Relaxed structures: Ir3Rh

One point defect at a time was put into Ir3Rh: Ir-on-Rh antisite; Ir vacancy (site 2 of 3); Ir vacancy (site 3 of 3). The perfect cell has 32 atoms. Its lattice was held, and the atoms relaxed.

Ir3Rh (C2/m), relaxed in r2SCAN:
{"group": "C2/m", "cell": {"a": 5.418, "b": 5.418, "c": 8.134, "beta": 109.45}, "sites": [["Ir", "4e", 0.25, 0.25, 0], ["Ir", "4h", 0, 0.2499, 0.5], ["Ir", "4i", 0.126, 0.5, 0.2519], ["Rh", "4i", 0.1239, 0, 0.2478]]}

Ir3Rh (C2/m), relaxed in PBEsol:
{"group": "C2/m", "cell": {"a": 5.395, "b": 5.395, "c": 8.102, "beta": 109.45}, "sites": [["Ir", "4e", 0.25, 0.25, 0], ["Ir", "4h", 0, 0.2499, 0.5], ["Ir", "4i", 0.1259, 0.5, 0.2517], ["Rh", "4i", 0.124, 0, 0.248]]}

A neutral Ir-on-Rh antisite in Ir3Rh (C2/m), 32-atom cell, relaxed in r2SCAN:
32
Lattice="0 -7.6621 0 7.6621 0 0 -1.9155 -1.9155 7.6692" pbc="T T T"
Ir 0.001 -5.747 0
Ir 3.83 -5.745 0
Ir 1.917 -3.832 0
Ir 5.745 -3.831 0.002
Ir 0 -1.915 0.001
Ir 3.831 -1.917 0.002
Ir 1.915 0.001 0
Ir 5.747 0 0.001
Rh 0 -7.662 1.901
Rh 3.831 -7.662 1.901
Ir 1.918 -5.744 1.933
Ir 5.745 -5.744 1.932
Rh 0 -3.831 1.901
Ir 3.831 -3.831 1.899
Ir 1.918 -1.918 1.932
Ir 5.744 -1.918 1.93
Ir 1.916 -7.663 3.833
Ir 5.747 -7.663 3.835
Ir 0 -5.746 3.833
Ir 3.831 -5.746 3.833
Ir 1.916 -3.832 3.833
Ir 5.747 -3.831 3.835
Ir -0.001 -1.915 3.835
Ir 3.831 -1.916 3.835
Ir 0 -7.662 5.736
Ir 3.831 -7.663 5.742
Ir 0 -3.831 5.742
Ir 3.831 -3.831 5.744
Rh 1.915 -5.747 5.761
Rh 5.747 -5.747 5.764
Rh 1.915 -1.915 5.764
Rh 5.747 -1.915 5.768

A neutral Ir-on-Rh antisite in Ir3Rh (C2/m), 32-atom cell, relaxed in PBEsol:
32
Lattice="0 -7.6303 0 7.6303 0 0 -1.9076 -1.9076 7.6401" pbc="T T T"
Ir 0.001 -5.723 0
Ir 3.815 -5.722 0
Ir 1.908 -3.816 0
Ir 5.722 -3.815 0.001
Ir 0 -1.907 0.001
Ir 3.815 -1.908 0.001
Ir 1.907 0.001 0
Ir 5.723 0 0.001
Rh 0 -7.63 1.895
Rh 3.815 -7.63 1.896
Ir 1.91 -5.721 1.924
Ir 5.721 -5.721 1.923
Rh 0 -3.815 1.896
Ir 3.815 -3.815 1.894
Ir 1.909 -1.909 1.923
Ir 5.721 -1.909 1.922
Ir 1.908 -7.631 3.819
Ir 5.723 -7.631 3.82
Ir 0 -5.722 3.819
Ir 3.815 -5.722 3.819
Ir 1.908 -3.816 3.819
Ir 5.723 -3.815 3.821
Ir -0.001 -1.907 3.82
Ir 3.815 -1.907 3.821
Ir 0 -7.631 5.716
Ir 3.815 -7.631 5.721
Rh 1.907 -5.723 5.738
Rh 5.723 -5.723 5.741
Ir 0 -3.815 5.721
Ir 3.815 -3.815 5.723
Rh 1.907 -1.907 5.741
Rh 5.723 -1.907 5.745

A neutral Ir vacancy (site 2 of 3) in Ir3Rh (C2/m), 32-atom cell, relaxed in r2SCAN:
{"group": "C2", "cell": {"a": 10.836, "b": 10.836, "c": 8.134, "beta": 109.45}, "sites": [["Ir", "2b", 0, 0.1257, 0.5], ["Ir", "2b", 0, 0.6239, 0.5], ["Ir", "2b", 0, 0.875, 0.5], ["Ir", "4c", 0.0628, 0.2497, 0.2534], ["Ir", "4c", 0.0634, 0.7495, 0.2512], ["Ir", "4c", 0.1238, 0.3753, 0.9962], ["Ir", "4c", 0.1249, 0.6247, 0.0003], ["Ir", "4c", 0.1253, 0.8748, 0.9996], ["Ir", "4c", 0.1254, 0.1253, 0.0003], ["Ir", "4c", 0.1855, 0.4997, 0.7438], ["Ir", "4c", 0.1877, 0.0012, 0.7508], ["Ir", "4c", 0.2491, 0.375, 0.499], ["Ir", "4c", 0.2499, 0.6251, 0.5001], ["Rh", "4c", 0.0607, 0.4985, 0.2497], ["Rh", "4c", 0.062, 0.9997, 0.2475], ["Rh", "4c", 0.1853, 0.2519, 0.748], ["Rh", "4c", 0.1883, 0.7499, 0.7544]]}

A neutral Ir vacancy (site 2 of 3) in Ir3Rh (C2/m), 32-atom cell, relaxed in PBEsol:
{"group": "C2", "cell": {"a": 10.791, "b": 10.791, "c": 8.102, "beta": 109.45}, "sites": [["Ir", "2b", 0, 0.1259, 0.5], ["Ir", "2b", 0, 0.6238, 0.5], ["Ir", "2b", 0, 0.8749, 0.5], ["Ir", "4c", 0.0627, 0.2499, 0.2532], ["Ir", "4c", 0.0633, 0.7496, 0.2512], ["Ir", "4c", 0.1239, 0.3752, 0.9967], ["Ir", "4c", 0.125, 0.6247, 0.0004], ["Ir", "4c", 0.1253, 0.8748, 0.9999], ["Ir", "4c", 0.1254, 0.1253, 0.0006], ["Ir", "4c", 0.1856, 0.4996, 0.7443], ["Ir", "4c", 0.1877, 0.0011, 0.7506], ["Ir", "4c", 0.2489, 0.375, 0.4991], ["Ir", "4c", 0.2499, 0.6251, 0.5001], ["Rh", "4c", 0.0608, 0.4987, 0.2498], ["Rh", "4c", 0.062, 0.9997, 0.2478], ["Rh", "4c", 0.1855, 0.2516, 0.7483], ["Rh", "4c", 0.1882, 0.7499, 0.7539]]}

A neutral Ir vacancy (site 3 of 3) in Ir3Rh (C2/m), 32-atom cell, relaxed in r2SCAN:
31
Lattice="0 -7.6621 0 7.6621 0 0 -1.9155 -1.9155 7.6692" pbc="T T T"
Ir 3.832 -5.754 0.011
Ir 1.908 -3.83 0.011
Ir 5.751 -3.814 0.003
Ir 3.848 -1.912 0.003
Rh 0.001 -7.661 1.906
Rh 3.828 -7.66 1.903
Ir 1.916 -5.746 1.931
Ir 5.748 -5.749 1.924
Rh 0.002 -3.834 1.903
Rh 3.83 -3.832 1.933
Ir 1.914 -1.914 1.924
Ir 5.747 -1.915 1.91
Ir 1.918 -7.66 3.842
Ir 5.744 -7.654 3.822
Ir 0.002 -5.744 3.842
Ir 5.738 -3.837 3.832
Ir 0.008 -1.918 3.822
Ir 3.826 -1.924 3.832
Ir 3.831 -5.731 3.855
Ir 1.931 -3.831 3.855
Ir -0.001 -7.663 5.737
Ir 3.833 -7.664 5.735
Ir -0.002 -3.829 5.735
Rh 1.928 -5.734 5.776
Rh 5.729 -5.729 5.768
Rh 1.934 -1.933 5.768
Rh 5.733 -1.929 5.762
Ir 5.746 -7.666 7.661
Ir 5.724 -3.83 7.65
Ir -0.004 -1.916 7.661
Ir 3.832 -1.938 7.65

A neutral Ir vacancy (site 3 of 3) in Ir3Rh (C2/m), 32-atom cell, relaxed in PBEsol:
31
Lattice="0 -7.6303 0 7.6303 0 0 -1.9076 -1.9076 7.6401" pbc="T T T"
Ir 3.816 -5.729 0.01
Ir 1.901 -3.814 0.01
Ir 5.727 -3.798 0.001
Ir 3.832 -1.904 0.001
Rh 0.001 -7.63 1.898
Rh 3.813 -7.628 1.901
Ir 1.908 -5.722 1.924
Ir 5.724 -5.725 1.914
Rh 0.002 -3.817 1.901
Rh 3.814 -3.816 1.922
Ir 1.906 -1.906 1.914
Ir 5.724 -1.907 1.905
Ir 1.909 -7.629 3.827
Ir 5.72 -7.622 3.809
Ir 0.002 -5.721 3.827
Ir 3.816 -5.707 3.84
Ir 1.924 -3.814 3.84
Ir 5.713 -3.821 3.819
Ir 0.008 -1.91 3.809
Ir 3.81 -1.917 3.819
Ir -0.001 -7.631 5.716
Ir 3.817 -7.632 5.716
Rh 5.707 -5.707 5.745
Ir -0.001 -3.814 5.716
Rh 1.923 -1.923 5.745
Rh 5.709 -1.921 5.739
Rh 1.919 -5.711 5.751
Ir 5.722 -7.634 7.633
Ir 5.701 -3.815 7.622
Ir -0.003 -1.908 7.633
Ir 3.816 -1.929 7.622
